Relaxed structures: Y4Au4SiGe3

Biaxial strain was applied to Y4Au4SiGe3 in the (010) plane. Positive strain is tensile. Indices refer to the conventional cell of the ordered crystal (Cm). On the hexagonal axes of the simpler crystal in which Ge and Si aren't told apart, (010) is of the type {11-20}. The atoms and the rest of the lattice relaxed, so that the only stress is the imposed one.

Y4Au4SiGe3 (Cm), relaxed in HSE06:
{"group": "Cm", "cell": {"a": 16.55, "b": 4.413, "c": 7.647, "beta": 117.52}, "sites": [["Au", "2a", 0.1095, 0, 0.7678], ["Au", "2a", 0.1111, 0.5, 0.286], ["Au", "2a", 0.3545, 0, 0.6877], ["Au", "2a", 0.3588, 0.5, 0.1923], ["Ge", "2a", 0.1456, 0.5, 0.9804], ["Ge", "2a", 0.3965, 0.5, 0.564], ["Ge", "2a", 0.397, 0, 0.0628], ["Si", "2a", 0.1458, 0, 0.4777], ["Y", "2a", 0.0006, 0, 0.9995], ["Y", "2a", 0.2496, 0.5, 0.7504], ["Y", "2a", 0.2497, 0, 0.2492], ["Y", "2a", 0.4993, 0, 0.5003]]}

Y4Au4SiGe3 (Cm), -2.4% biaxial strain in the (010) plane, relaxed in r2SCAN:
{"group": "Cm", "cell": {"a": 16.415, "b": 4.477, "c": 7.415, "beta": 116.84}, "sites": [["Au", "2a", 0.1103, 0, 0.7688], ["Au", "2a", 0.1123, 0.5, 0.2898], ["Au", "2a", 0.3528, 0, 0.6836], ["Au", "2a", 0.3615, 0.5, 0.1937], ["Ge", "2a", 0.1433, 0.5, 0.9767], ["Ge", "2a", 0.3954, 0.5, 0.5663], ["Ge", "2a", 0.3964, 0, 0.0637], ["Si", "2a", 0.1455, 0, 0.4745], ["Y", "2a", 0.001, 0, 0.0054], ["Y", "2a", 0.2499, 0, 0.2401], ["Y", "2a", 0.2501, 0.5, 0.7475], ["Y", "2a", 0.4994, 0, 0.508]]}

Y4Au4SiGe3 (Cm), -2.4% biaxial strain in the (010) plane, relaxed in PBEsol:
{"group": "Cm", "cell": {"a": 15.961, "b": 4.477, "c": 7.42, "beta": 117.7}, "sites": [["Au", "2a", 0.1085, 0, 0.7677], ["Au", "2a", 0.1101, 0.5, 0.2861], ["Au", "2a", 0.3516, 0, 0.6832], ["Au", "2a", 0.3589, 0.5, 0.1913], ["Ge", "2a", 0.1451, 0.5, 0.9783], ["Ge", "2a", 0.3964, 0.5, 0.5668], ["Ge", "2a", 0.3975, 0, 0.0647], ["Si", "2a", 0.1466, 0, 0.4762], ["Y", "2a", 0.0001, 0.5, 0.508], ["Y", "2a", 0.0018, 0, 0.0066], ["Y", "2a", 0.2505, 0, 0.2418], ["Y", "2a", 0.2508, 0.5, 0.7473]]}

Y4Au4SiGe3 (Cm), -2.4% biaxial strain in the (010) plane, relaxed in HSE06:
{"group": "Cm", "cell": {"a": 16.153, "b": 4.498, "c": 7.464, "beta": 117.52}, "sites": [["Au", "2a", 0.1083, 0, 0.7678], ["Au", "2a", 0.1098, 0.5, 0.2851], ["Au", "2a", 0.3524, 0, 0.6843], ["Au", "2a", 0.3582, 0.5, 0.1905], ["Ge", "2a", 0.1462, 0.5, 0.9791], ["Ge", "2a", 0.3971, 0.5, 0.567], ["Ge", "2a", 0.3979, 0, 0.0655], ["Si", "2a", 0.1471, 0, 0.4771], ["Y", "2a", 0.0012, 0, 0.006], ["Y", "2a", 0.25, 0, 0.2426], ["Y", "2a", 0.2502, 0.5, 0.7458], ["Y", "2a", 0.4997, 0, 0.5072]]}

Y4Au4SiGe3 (Cm), -1.2% biaxial strain in the (010) plane, relaxed in r2SCAN:
{"group": "Cm", "cell": {"a": 16.617, "b": 4.429, "c": 7.506, "beta": 116.84}, "sites": [["Au", "2a", 0.138, 0, 0.805], ["Au", "2a", 0.1458, 0.5, 0.3141], ["Au", "2a", 0.3866, 0, 0.7096], ["Au", "2a", 0.3888, 0.5, 0.231], ["Ge", "2a", 0.1045, 0.5, 0.9382], ["Ge", "2a", 0.1051, 0, 0.4356], ["Ge", "2a", 0.3576, 0, 0.023], ["Si", "2a", 0.3556, 0.5, 0.5257], ["Y", "2a", 0.0006, 0.5, 0.4956], ["Y", "2a", 0.2501, 0.5, 0.7563], ["Y", "2a", 0.2501, 0, 0.2498], ["Y", "2a", 0.4993, 0.5, 0.9981]]}

Y4Au4SiGe3 (Cm), -1.2% biaxial strain in the (010) plane, relaxed in PBEsol:
{"group": "Cm", "cell": {"a": 16.157, "b": 4.431, "c": 7.511, "beta": 117.7}, "sites": [["Au", "2a", 0.1405, 0, 0.8075], ["Au", "2a", 0.1478, 0.5, 0.3157], ["Au", "2a", 0.3893, 0, 0.7134], ["Au", "2a", 0.3909, 0.5, 0.2324], ["Ge", "2a", 0.1029, 0.5, 0.9367], ["Ge", "2a", 0.1039, 0, 0.4346], ["Ge", "2a", 0.3554, 0, 0.0211], ["Si", "2a", 0.3539, 0.5, 0.5234], ["Y", "2a", 0.2494, 0, 0.2499], ["Y", "2a", 0.2496, 0.5, 0.755], ["Y", "2a", 0.4984, 0.5, 0.9969], ["Y", "2a", 0.5, 0, 0.4953]]}

Y4Au4SiGe3 (Cm), -1.2% biaxial strain in the (010) plane, relaxed in HSE06:
{"group": "Cm", "cell": {"a": 16.352, "b": 4.455, "c": 7.555, "beta": 117.52}, "sites": [["Au", "2a", 0.1089, 0, 0.7678], ["Au", "2a", 0.1104, 0.5, 0.2856], ["Au", "2a", 0.3533, 0, 0.6858], ["Au", "2a", 0.3586, 0.5, 0.1915], ["Ge", "2a", 0.1458, 0.5, 0.9797], ["Ge", "2a", 0.3968, 0.5, 0.5655], ["Ge", "2a", 0.3975, 0, 0.0642], ["Si", "2a", 0.1465, 0, 0.4774], ["Y", "2a", 0.0009, 0, 0.0027], ["Y", "2a", 0.2499, 0, 0.2458], ["Y", "2a", 0.2499, 0.5, 0.7482], ["Y", "2a", 0.4995, 0, 0.5038]]}

Y4Au4SiGe3 (Cm), +1.2% biaxial strain in the (010) plane, relaxed in r2SCAN:
{"group": "Cm", "cell": {"a": 17.021, "b": 4.34, "c": 7.688, "beta": 116.84}, "sites": [["Au", "2a", 0.1125, 0, 0.7691], ["Au", "2a", 0.1149, 0.5, 0.2891], ["Au", "2a", 0.3597, 0.5, 0.1942], ["Au", "2a", 0.3608, 0, 0.6955], ["Ge", "2a", 0.1435, 0.5, 0.9793], ["Ge", "2a", 0.3932, 0, 0.0582], ["Ge", "2a", 0.3942, 0.5, 0.5603], ["Si", "2a", 0.1397, 0, 0.4725], ["Y", "2a", 0.0006, 0, 0.9984], ["Y", "2a", 0.2497, 0.5, 0.7511], ["Y", "2a", 0.25, 0, 0.2556], ["Y", "2a", 0.4992, 0, 0.4946]]}

Y4Au4SiGe3 (Cm), +1.2% biaxial strain in the (010) plane, relaxed in PBEsol:
{"group": "Cm", "cell": {"a": 16.549, "b": 4.344, "c": 7.694, "beta": 117.7}, "sites": [["Au", "2a", 0.1099, 0, 0.7668], ["Au", "2a", 0.1118, 0.5, 0.2866], ["Au", "2a", 0.3539, 0, 0.6878], ["Au", "2a", 0.3595, 0.5, 0.194], ["Ge", "2a", 0.1443, 0.5, 0.9806], ["Ge", "2a", 0.3958, 0.5, 0.5625], ["Ge", "2a", 0.3963, 0, 0.0606], ["Si", "2a", 0.1449, 0, 0.4775], ["Y", "2a", 0.0012, 0, 0.9967], ["Y", "2a", 0.2502, 0.5, 0.7551], ["Y", "2a", 0.2504, 0, 0.2524], ["Y", "2a", 0.4999, 0, 0.4975]]}

Y4Au4SiGe3 (Cm), +1.2% biaxial strain in the (010) plane, relaxed in HSE06:
{"group": "Cm", "cell": {"a": 16.749, "b": 4.373, "c": 7.739, "beta": 117.52}, "sites": [["Au", "2a", 0.1102, 0, 0.7676], ["Au", "2a", 0.1119, 0.5, 0.2863], ["Au", "2a", 0.3561, 0, 0.6903], ["Au", "2a", 0.3586, 0.5, 0.1927], ["Ge", "2a", 0.1454, 0.5, 0.9812], ["Ge", "2a", 0.3962, 0.5, 0.5623], ["Ge", "2a", 0.3964, 0, 0.0612], ["Si", "2a", 0.1447, 0, 0.4777], ["Y", "2a", 0.0004, 0, 0.9968], ["Y", "2a", 0.2494, 0.5, 0.7522], ["Y", "2a", 0.2496, 0, 0.2531], ["Y", "2a", 0.4991, 0, 0.4965]]}

Y4Au4SiGe3 (Cm), +2.4% biaxial strain in the (010) plane, relaxed in r2SCAN:
{"group": "Cm", "cell": {"a": 17.223, "b": 4.298, "c": 7.78, "beta": 116.84}, "sites": [["Au", "2a", 0.1129, 0, 0.7686], ["Au", "2a", 0.1157, 0.5, 0.2889], ["Au", "2a", 0.3592, 0.5, 0.1948], ["Au", "2a", 0.3628, 0, 0.6989], ["Ge", "2a", 0.1436, 0.5, 0.9804], ["Ge", "2a", 0.3923, 0, 0.0559], ["Ge", "2a", 0.3937, 0.5, 0.5584], ["Si", "2a", 0.138, 0, 0.4721], ["Y", "2a", 0.001, 0, 0.997], ["Y", "2a", 0.2497, 0.5, 0.7525], ["Y", "2a", 0.2501, 0, 0.2606], ["Y", "2a", 0.4991, 0, 0.4898]]}

Y4Au4SiGe3 (Cm), +2.4% biaxial strain in the (010) plane, relaxed in PBEsol:
{"group": "Cm", "cell": {"a": 16.745, "b": 4.302, "c": 7.785, "beta": 117.7}, "sites": [["Au", "2a", 0.1101, 0, 0.7661], ["Au", "2a", 0.1123, 0.5, 0.2861], ["Au", "2a", 0.3558, 0, 0.6911], ["Au", "2a", 0.3585, 0.5, 0.1938], ["Ge", "2a", 0.1447, 0.5, 0.9819], ["Ge", "2a", 0.3959, 0, 0.0593], ["Ge", "2a", 0.3959, 0.5, 0.5611], ["Si", "2a", 0.1438, 0, 0.4777], ["Y", "2a", 0.0011, 0, 0.9941], ["Y", "2a", 0.25, 0.5, 0.7566], ["Y", "2a", 0.2504, 0, 0.2573], ["Y", "2a", 0.4997, 0, 0.4929]]}

Y4Au4SiGe3 (Cm), +2.4% biaxial strain in the (010) plane, relaxed in HSE06:
{"group": "Cm", "cell": {"a": 16.948, "b": 4.332, "c": 7.831, "beta": 117.52}, "sites": [["Au", "2a", 0.1107, 0, 0.7675], ["Au", "2a", 0.1126, 0.5, 0.2862], ["Au", "2a", 0.3577, 0.5, 0.1924], ["Au", "2a", 0.3586, 0, 0.694], ["Ge", "2a", 0.1456, 0.5, 0.9824], ["Ge", "2a", 0.3957, 0, 0.0596], ["Ge", "2a", 0.396, 0.5, 0.5605], ["Si", "2a", 0.1431, 0, 0.4775], ["Y", "2a", 0.0004, 0, 0.9946], ["Y", "2a", 0.2493, 0.5, 0.7533], ["Y", "2a", 0.2495, 0, 0.258], ["Y", "2a", 0.4989, 0, 0.4919]]}

Y4Au4SiGe3 (Cm), +2.4% biaxial strain in the (010) plane, other dimensions held, relaxed in r2SCAN:
{"group": "Cm", "cell": {"a": 17.223, "b": 4.382, "c": 7.78, "beta": 116.84}, "sites": [["Au", "2a", 0.1128, 0, 0.7686], ["Au", "2a", 0.115, 0.5, 0.2898], ["Au", "2a", 0.3597, 0.5, 0.1943], ["Au", "2a", 0.3611, 0, 0.6961], ["Ge", "2a", 0.1433, 0.5, 0.9793], ["Ge", "2a", 0.3931, 0, 0.0581], ["Ge", "2a", 0.3939, 0.5, 0.5599], ["Si", "2a", 0.1395, 0, 0.4722], ["Y", "2a", 0.0006, 0, 0.998], ["Y", "2a", 0.2497, 0.5, 0.7512], ["Y", "2a", 0.25, 0, 0.2561], ["Y", "2a", 0.4992, 0, 0.4944]]}

Y4Au4SiGe3 (Cm), +2.4% biaxial strain in the (010) plane, other dimensions held, relaxed in PBEsol:
{"group": "Cm", "cell": {"a": 16.745, "b": 4.387, "c": 7.785, "beta": 117.7}, "sites": [["Au", "2a", 0.1098, 0, 0.766], ["Au", "2a", 0.1118, 0.5, 0.287], ["Au", "2a", 0.354, 0, 0.6882], ["Au", "2a", 0.3589, 0.5, 0.1934], ["Ge", "2a", 0.1446, 0.5, 0.9808], ["Ge", "2a", 0.3959, 0.5, 0.5625], ["Ge", "2a", 0.3963, 0, 0.0606], ["Si", "2a", 0.1447, 0, 0.4774], ["Y", "2a", 0.0013, 0, 0.9967], ["Y", "2a", 0.2503, 0.5, 0.7549], ["Y", "2a", 0.2505, 0, 0.2534], ["Y", "2a", 0.4999, 0, 0.497]]}

Y4Au4SiGe3 (Cm), +2.4% biaxial strain in the (010) plane, other dimensions held, relaxed in HSE06:
{"group": "Cm", "cell": {"a": 16.948, "b": 4.413, "c": 7.831, "beta": 117.52}, "sites": [["Au", "2a", 0.1418, 0, 0.8077], ["Au", "2a", 0.1434, 0.5, 0.309], ["Au", "2a", 0.388, 0, 0.7131], ["Au", "2a", 0.3897, 0.5, 0.2328], ["Ge", "2a", 0.1037, 0.5, 0.9389], ["Ge", "2a", 0.1038, 0, 0.4379], ["Ge", "2a", 0.3543, 0, 0.0185], ["Si", "2a", 0.3556, 0.5, 0.5223], ["Y", "2a", 0.001, 0.5, 0.5042], ["Y", "2a", 0.2504, 0.5, 0.746], ["Y", "2a", 0.2507, 0, 0.2481], ["Y", "2a", 0.4997, 0.5, 0.0034]]}
